Relaxed structures: In2AlGaO6

Biaxial strain was applied to In2AlGaO6 in the (001) plane. Positive strain is tensile. Indices refer to the conventional cell of the ordered crystal (Cm). The atoms and the rest of the lattice relaxed, so that the only stress is the imposed one.

In2AlGaO6 (Cm), -1.6% biaxial strain in the (001) plane, relaxed in PBEsol (VASP):
{"group": "Cm", "cell": {"a": 11.885, "b": 3.118, "c": 6.009, "beta": 95.94}, "sites": [["Al", "2a", 0.1517, 0.5, 0.3419], ["Ga", "2a", 0.1164, 0, 0.8325], ["In", "2a", 0.3586, 0, 0.6132], ["In", "2a", 0.4277, 0.5, 0.1332], ["O", "2a", 0.0195, 0.5, 0.8257], ["O", "2a", 0.1429, 0, 0.1401], ["O", "2a", 0.1629, 0, 0.5531], ["O", "2a", 0.3083, 0.5, 0.3757], ["O", "2a", 0.3176, 0.5, 0.8486], ["O", "2a", 0.4943, 0, 0.336]]}

In2AlGaO6 (Cm), -0.8% biaxial strain in the (001) plane, relaxed in PBEsol (VASP):
{"group": "Cm", "cell": {"a": 11.982, "b": 3.143, "c": 5.992, "beta": 96.35}, "sites": [["Al", "2a", 0.1521, 0.5, 0.3403], ["Ga", "2a", 0.113, 0, 0.8297], ["In", "2a", 0.357, 0, 0.616], ["In", "2a", 0.4281, 0.5, 0.1374], ["O", "2a", 0.0196, 0.5, 0.8219], ["O", "2a", 0.1425, 0, 0.1389], ["O", "2a", 0.1637, 0, 0.5535], ["O", "2a", 0.3082, 0.5, 0.3769], ["O", "2a", 0.3205, 0.5, 0.8497], ["O", "2a", 0.4954, 0, 0.3357]]}

In2AlGaO6 (Cm), +0.8% biaxial strain in the (001) plane, relaxed in PBEsol (VASP):
{"group": "Cm", "cell": {"a": 12.175, "b": 3.194, "c": 5.967, "beta": 97.46}, "sites": [["Al", "2a", 0.1533, 0.5, 0.3347], ["Ga", "2a", 0.1066, 0, 0.8229], ["In", "2a", 0.3525, 0, 0.6253], ["In", "2a", 0.4282, 0.5, 0.148], ["O", "2a", 0.0189, 0.5, 0.8123], ["O", "2a", 0.1434, 0, 0.1348], ["O", "2a", 0.1648, 0, 0.5539], ["O", "2a", 0.3089, 0.5, 0.3822], ["O", "2a", 0.3243, 0.5, 0.8548], ["O", "2a", 0.4992, 0, 0.3311]]}

In2AlGaO6 (Cm), +1.6% biaxial strain in the (001) plane, relaxed in PBEsol (VASP):
{"group": "Cm", "cell": {"a": 12.272, "b": 3.219, "c": 5.966, "beta": 98.35}, "sites": [["Al", "2a", 0.1546, 0.5, 0.3289], ["Ga", "2a", 0.1034, 0, 0.8184], ["In", "2a", 0.3488, 0, 0.6343], ["In", "2a", 0.4272, 0.5, 0.1562], ["O", "2a", 0.0026, 0.5, 0.3242], ["O", "2a", 0.0181, 0.5, 0.8049], ["O", "2a", 0.146, 0, 0.1311], ["O", "2a", 0.1648, 0, 0.5534], ["O", "2a", 0.3099, 0.5, 0.3882], ["O", "2a", 0.3245, 0.5, 0.8604]]}

In2AlGaO6 (Cm), +1.6% biaxial strain in the (001) plane, other dimensions held, relaxed in PBEsol (VASP):
{"group": "Cm", "cell": {"a": 12.272, "b": 3.219, "c": 5.978, "beta": 96.94}, "sites": [["Al", "2a", 0.1536, 0.5, 0.3328], ["Ga", "2a", 0.104, 0, 0.8216], ["In", "2a", 0.351, 0, 0.628], ["In", "2a", 0.4285, 0.5, 0.151], ["O", "2a", 0, 0.5, 0.3285], ["O", "2a", 0.0185, 0.5, 0.81], ["O", "2a", 0.1437, 0, 0.133], ["O", "2a", 0.1649, 0, 0.5542], ["O", "2a", 0.3086, 0.5, 0.384], ["O", "2a", 0.3272, 0.5, 0.8568]]}
